Relaxed structures: Fe14AlSi

One point defect at a time was put into Fe14AlSi: Fe vacancy (site 1 of 5); Fe vacancy (site 4 of 5); Fe vacancy (site 5 of 5). The perfect cell has 32 atoms. Its lattice was held, and the atoms relaxed.

Fe14AlSi (P4/mmm), spin-polarized, relaxed in r2SCAN:
{"group": "P4/mmm", "cell": {"a": 5.753, "c": 5.667}, "sites": [["Al", "1b", 0, 0, 0.5], ["Fe", "1a", 0, 0, 0], ["Fe", "1c", 0.5, 0.5, 0], ["Fe", "2e", 0, 0.5, 0.5], ["Fe", "2f", 0, 0.5, 0], ["Fe", "8r", 0.2523, 0.2523, 0.2458], ["Si", "1d", 0.5, 0.5, 0.5]]}

Fe14AlSi (P4/mmm), spin-polarized, relaxed in PBEsol:
{"group": "P4/mmm", "cell": {"a": 5.569, "c": 5.613}, "sites": [["Al", "1b", 0, 0, 0.5], ["Fe", "1a", 0, 0, 0], ["Fe", "1c", 0.5, 0.5, 0], ["Fe", "2e", 0, 0.5, 0.5], ["Fe", "2f", 0, 0.5, 0], ["Fe", "8r", 0.2532, 0.2532, 0.2455], ["Si", "1d", 0.5, 0.5, 0.5]]}

A neutral Fe vacancy (site 1 of 5) in Fe14AlSi (P4/mmm), 32-atom cell, spin-polarized, relaxed in r2SCAN:
{"group": "I4/mmm", "cell": {"a": 8.135, "c": 11.334}, "sites": [["Al", "4e", 0, 0, 0.2569], ["Fe", "2b", 0, 0, 0.5], ["Fe", "4c", 0, 0.5, 0], ["Fe", "8f", 0.25, 0.25, 0.25], ["Fe", "8h", 0.2461, 0.2461, 0.5], ["Fe", "16n", 0, 0.2426, 0.1181], ["Fe", "16n", 0, 0.2554, 0.3763], ["Si", "4d", 0, 0.5, 0.25]]}

A neutral Fe vacancy (site 1 of 5) in Fe14AlSi (P4/mmm), 32-atom cell, spin-polarized, relaxed in PBEsol:
{"group": "I4/mmm", "cell": {"a": 7.876, "c": 11.226}, "sites": [["Al", "4e", 0, 0, 0.2558], ["Fe", "2b", 0, 0, 0.5], ["Fe", "4c", 0, 0.5, 0], ["Fe", "8f", 0.25, 0.25, 0.25], ["Fe", "8h", 0.2466, 0.2466, 0.5], ["Fe", "16n", 0, 0.2429, 0.118], ["Fe", "16n", 0, 0.2561, 0.3766], ["Si", "4d", 0, 0.5, 0.25]]}

A neutral Fe vacancy (site 4 of 5) in Fe14AlSi (P4/mmm), 32-atom cell, spin-polarized, relaxed in r2SCAN:
{"group": "Fmmm", "cell": {"a": 11.334, "b": 11.505, "c": 11.505}, "sites": [["Al", "8d", 0.25, 0, 0.25], ["Fe", "4a", 0, 0, 0], ["Fe", "8c", 0, 0.25, 0.25], ["Fe", "8f", 0.25, 0.25, 0.25], ["Fe", "8g", 0.247, 0, 0], ["Fe", "8h", 0, 0.247, 0], ["Fe", "8i", 0, 0, 0.2465], ["Fe", "32p", 0.1167, 0.1211, 0.3807], ["Fe", "32p", 0.124, 0.127, 0.1244], ["Si", "8e", 0.25, 0.25, 0]]}

A neutral Fe vacancy (site 4 of 5) in Fe14AlSi (P4/mmm), 32-atom cell, spin-polarized, relaxed in PBEsol:
{"group": "Fmmm", "cell": {"a": 11.139, "b": 11.139, "c": 11.226}, "sites": [["Al", "8d", 0.25, 0, 0.25], ["Fe", "4b", 0, 0, 0.5], ["Fe", "8e", 0.25, 0.25, 0], ["Fe", "8f", 0.25, 0.25, 0.25], ["Fe", "8g", 0.2467, 0, 0.5], ["Fe", "8h", 0, 0.2472, 0.5], ["Fe", "8i", 0, 0, 0.253], ["Fe", "32p", 0.1188, 0.1212, 0.1182], ["Fe", "32p", 0.1242, 0.1278, 0.3765], ["Si", "8c", 0, 0.25, 0.25]]}

A neutral Fe vacancy (site 5 of 5) in Fe14AlSi (P4/mmm), 32-atom cell, spin-polarized, relaxed in r2SCAN:
31
Lattice="-5.7526 5.7526 0 -5.7526 -5.7526 0 5.7526 0 5.667" pbc="T T T"
Fe -5.701 -5.701 0.028
Fe -8.614 -2.861 0.006
Fe -5.71 -2.924 0.04
Fe -8.677 0.042 0.04
Fe -5.767 -0.015 0.004
Fe -2.937 -2.937 0.063
Fe -7.206 -1.454 1.401
Fe -4.299 -1.42 1.401
Fe -1.449 -1.449 1.419
Fe -4.307 1.446 1.378
Fe -7.172 1.454 1.401
Fe -1.491 1.452 1.397
Fe -4.301 4.262 1.397
Al 0.095 0.095 2.746
Fe -2.904 -5.713 2.807
Si -2.965 -2.965 2.76
Fe -5.713 -2.904 2.807
Al -5.753 0 2.845
Fe -2.878 0.01 2.84
Fe -5.742 2.875 2.84
Si -2.889 2.864 2.837
Fe -1.447 -1.447 4.237
Fe -4.299 1.454 4.244
Fe -1.467 -4.286 4.265
Fe -4.286 -1.467 4.265
Fe 1.444 -1.434 4.267
Fe -1.434 1.444 4.267
Fe 1.452 1.452 4.344
Fe -1.462 4.291 4.265
Fe 2.894 -0.019 5.666
Fe -0.019 2.894 5.666

A neutral Fe vacancy (site 5 of 5) in Fe14AlSi (P4/mmm), 32-atom cell, spin-polarized, relaxed in PBEsol:
31
Lattice="-5.5695 5.5695 0 -5.5695 -5.5695 0 5.5695 0 5.6131" pbc="T T T"
Fe -5.546 -5.546 0.025
Fe -5.543 -2.82 0.039
Fe -8.389 0.026 0.039
Fe -2.788 -0.005 0.005
Fe -5.575 2.781 0.005
Fe -2.826 -2.826 0.069
Fe -6.979 -1.41 1.368
Fe -4.164 -1.394 1.378
Fe -1.404 -1.404 1.394
Fe -6.963 1.406 1.378
Fe -4.16 1.41 1.377
Fe -1.445 1.415 1.372
Fe -4.154 4.124 1.372
Si -2.863 -2.863 2.729
Al 0.101 0.101 2.703
Fe -2.791 -5.553 2.793
Fe -5.553 -2.791 2.793
Fe 0.004 -2.784 2.818
Al -5.576 -0.006 2.822
Fe -2.784 0.004 2.818
Si -2.783 2.787 2.821
Fe -1.412 -4.143 4.23
Fe -4.143 -1.412 4.23
Fe -1.4 -1.4 4.193
Fe 1.392 -1.404 4.23
Fe -4.156 1.413 4.236
Fe -1.404 1.392 4.23
Fe 1.414 1.414 4.268
Fe -1.422 4.147 4.253
Fe -2.772 -2.772 5.603
Fe -0.007 -0.007 5.61
